Relaxed structures: KGaH

In KGaH, every K atom was replaced by Li, Na or Rb. Each began in the structure of KGaH, and the atoms and the lattice relaxed within its symmetry.

KGaH (R-3m), relaxed in PBEsol (Quantum ESPRESSO):
{"group": "R-3m", "cell": {"a": 4.639, "c": 20.395}, "sites": [["Ga", "6c", 0, 0, 0.3244], ["H", "6c", 0, 0, 0.2391], ["K", "6c", 0, 0, 0.0982]]}

KGaH (R-3m), relaxed in OFR2 (VASP):
{"group": "R-3m", "cell": {"a": 4.62, "c": 20.203}, "sites": [["Ga", "6c", 0, 0, 0.3244], ["H", "6c", 0, 0, 0.2385], ["K", "6c", 0, 0, 0.0987]]}

KGaH (R-3m), relaxed in WC (SIESTA):
{"group": "R-3m", "cell": {"a": 4.651, "c": 20.484}, "sites": [["Ga", "6c", 0, 0, 0.3246], ["H", "6c", 0, 0, 0.2386], ["K", "6c", 0, 0, 0.0982]]}

LiGaH (R-3m), unstable to distortion according to a learned potential, relaxed in r2SCAN (VASP) (doubtful):
{"group": "R-3m", "cell": {"a": 4.299, "c": 15.556}, "sites": [["Ga", "6c", 0, 0, 0.3191], ["H", "6c", 0, 0, 0.2125], ["Li", "6c", 0, 0, 0.0923]]}

LiGaH (R-3m), unstable to distortion according to a learned potential, relaxed in PBEsol (Quantum ESPRESSO):
{"group": "R-3m", "cell": {"a": 4.287, "c": 15.576}, "sites": [["Ga", "6c", 0, 0, 0.3197], ["H", "6c", 0, 0, 0.2125], ["Li", "6c", 0, 0, 0.0923]]}

LiGaH (R-3m), unstable to distortion according to a learned potential, relaxed in WC (SIESTA):
{"group": "R-3m", "cell": {"a": 4.311, "c": 15.658}, "sites": [["Ga", "6c", 0, 0, 0.3203], ["H", "6c", 0, 0, 0.2126], ["Li", "6c", 0, 0, 0.0931]]}

NaGaH (R-3m), relaxed in PBEsol (Quantum ESPRESSO):
{"group": "R-3m", "cell": {"a": 4.448, "c": 17.841}, "sites": [["Ga", "6c", 0, 0, 0.3228], ["H", "6c", 0, 0, 0.2263], ["Na", "6c", 0, 0, 0.0974]]}

NaGaH (R-3m), relaxed in OFR2 (VASP):
{"group": "R-3m", "cell": {"a": 4.415, "c": 17.637}, "sites": [["Ga", "6c", 0, 0, 0.3223], ["H", "6c", 0, 0, 0.2252], ["Na", "6c", 0, 0, 0.0968]]}

NaGaH (R-3m), relaxed in WC (SIESTA):
{"group": "R-3m", "cell": {"a": 4.466, "c": 17.955}, "sites": [["Ga", "6c", 0, 0, 0.3231], ["H", "6c", 0, 0, 0.2261], ["Na", "6c", 0, 0, 0.0975]]}

RbGaH (R-3m), relaxed in PBEsol (Quantum ESPRESSO):
{"group": "R-3m", "cell": {"a": 4.74, "c": 21.497}, "sites": [["Ga", "6c", 0, 0, 0.325], ["H", "6c", 0, 0, 0.2444], ["Rb", "6c", 0, 0, 0.099]]}

RbGaH (R-3m), relaxed in OFR2 (VASP):
{"group": "R-3m", "cell": {"a": 4.733, "c": 21.275}, "sites": [["Ga", "6c", 0, 0, 0.325], ["H", "6c", 0, 0, 0.2439], ["Rb", "6c", 0, 0, 0.1]]}

RbGaH (R-3m), relaxed in WC (SIESTA):
{"group": "R-3m", "cell": {"a": 4.753, "c": 21.686}, "sites": [["Ga", "6c", 0, 0, 0.3253], ["H", "6c", 0, 0, 0.2443], ["Rb", "6c", 0, 0, 0.0987]]}

RbGaH (R-3m), held on the lattice of KGaH, relaxed in r2SCAN (VASP) (doubtful):
{"group": "R-3m", "cell": {"a": 4.688, "c": 20.427}, "sites": [["Ga", "6c", 0, 0, 0.3251], ["H", "6c", 0, 0, 0.2419], ["Rb", "6c", 0, 0, 0.1036]]}

RbGaH (R-3m), held on the lattice of KGaH, relaxed in PBEsol (Quantum ESPRESSO):
{"group": "R-3m", "cell": {"a": 4.647, "c": 20.361}, "sites": [["Ga", "6c", 0, 0, 0.3252], ["H", "6c", 0, 0, 0.2412], ["Rb", "6c", 0, 0, 0.1028]]}

RbGaH (R-3m), held on the lattice of KGaH, relaxed in OFR2 (VASP):
{"group": "R-3m", "cell": {"a": 4.629, "c": 20.175}, "sites": [["Ga", "6c", 0, 0, 0.3251], ["H", "6c", 0, 0, 0.2409], ["Rb", "6c", 0, 0, 0.1035]]}

RbGaH (R-3m), held on the lattice of KGaH, relaxed in WC (SIESTA):
{"group": "R-3m", "cell": {"a": 4.659, "c": 20.445}, "sites": [["Ga", "6c", 0, 0, 0.3254], ["H", "6c", 0, 0, 0.2407], ["Rb", "6c", 0, 0, 0.1027]]}
